Computed properties of Cd2Zn5HgS2Te6 (Amm2)

This crystal was derived from BeHg3STe3 (Pmm2; itself made from HgTe by substitution) by replacing Be by Zn, then replacing Zn by Cd, then replacing 83.3% of the Hg by Zn in an ordered pattern.

We optimised the atoms and lattice with plane-wave r2SCAN in VASP, keeping the symmetry. We then ran the hybrid HSE06 (VASP) on the result. For comparison we relaxed it with PBEsol (VASP).

Computing times, on virtual CPUs of a shared Intel Xeon server
Method | k-points | One run
r2SCAN (VASP) | 3×3×3 | 4.8 min on 6 CPUs
PBEsol (VASP) | 3×3×3 | 5.2 min on 1 CPU
TPSSh (VASP) | 2×2×2 | 5 min on 16 CPUs
HSE06 (VASP) | 2×2×2 | 3.9 min on 16 CPUs
One run is the wall time to compute the 16-atom cell from scratch, at fixed geometry with those k-points, plus any analysis of its bands, orbitals and charges, which differs between methods.

Spin-orbit coupling is left out of the properties listed below, though the crystal holds Hg and Te. The formation energy's elemental references include the S8 molecule.

Property | r2SCAN | HSE06 | PBEsol
Band gap (eV) | 1.07 | 1.52 | 0.59
Formation energy (eV/atom) | −0.567 | n/a | −0.414
Volume per atom (Å³) | 28.45 | n/a | 27.78
Harmonic-mean electron mass (m_e) | 0.104 | n/a | 0.067

In r2SCAN the gap is direct in this ordered cell; the valence edge is mainly Te p.

At 0 K, the machine-learned potential SevenNet-0 finds no imaginary vibration at the zone centre.

data_Cd2Zn5HgS2Te6
_symmetry_space_group_name_H-M 'Amm2'
_symmetry_Int_Tables_number 38
_cell_length_a 8.588
_cell_length_b 8.681
_cell_length_c 12.209
_cell_angle_alpha 90
_cell_angle_beta 90
_cell_angle_gamma 90
loop_
_atom_site_label
_atom_site_fract_x
_atom_site_fract_y
_atom_site_fract_z
Cd1 0 0 0.02
Cd2 0 0 0.5233
S1 0 0.2508 0.1374
Te1 0.2496 0 0.8685
Te2 0.2352 0 0.3637
Te3 0.5 0.2379 0.1283
Zn1 0.2315 0.2506 0.2432
Zn2 0.5 0 0.9932
Hg1 0.5 0 0.4949

Cd has 2 S at 2.57 to 2.61 and 2 Te at 2.81 to 2.83 Å; Hg has 4 Te at 2.78 to 2.80 Å.